Computed properties of AuBiZr2O6 (P4/mmm)

This crystal was modelled from AuSbZr2O6 (P4/mmm; itself made from PbZrO3 by substitution) by replacing Sb by Bi.

We optimised the atoms and lattice with plane-wave PBEsol in VASP, keeping the symmetry. For comparison we relaxed it with the machine-learned potential MACE-MPA-0.

Computing times, on virtual CPUs of a shared server
Method | k-points | One run
PBEsol (VASP) | 8×8×4 | 3.2 min on 1 CPU
MACE-MPA-0 | n/a | under 1 s on 1 CPU
One run is the wall time to compute the 10-atom cell from scratch, at fixed geometry with those k-points, plus any analysis of its bands, orbitals and charges, which differs between methods.

A machine-learned potential finds that this structure, once disturbed, distorts and gains at least 162 meV per atom.

The crystal is tetragonal (P4/mmm). Its primitive cell in fractional coordinates:
a, b, c = 4.028, 4.028, 8.37 Å; α, β, γ = 90°, 90°, 90°
O 0 0 0
O 0 0.5 0.7924
O 0.5 0 0.7924
O 0 0 0.5
O 0 0.5 0.2076
O 0.5 0 0.2076
Zr 0 0 0.7484
Zr 0 0 0.2516
Bi 0.5 0.5 0
Au 0.5 0.5 0.5

Property | Method and value
Formation energy (eV/atom) | PBEsol gives −2.123, MACE-MPA-0 gives −2.177
Volume per atom (Å³) | PBEsol gives 13.58, MACE-MPA-0 gives 14.27

It has no band gap in PBEsol.

At 0 K, MACE-MPA-0 finds it unstable against strain.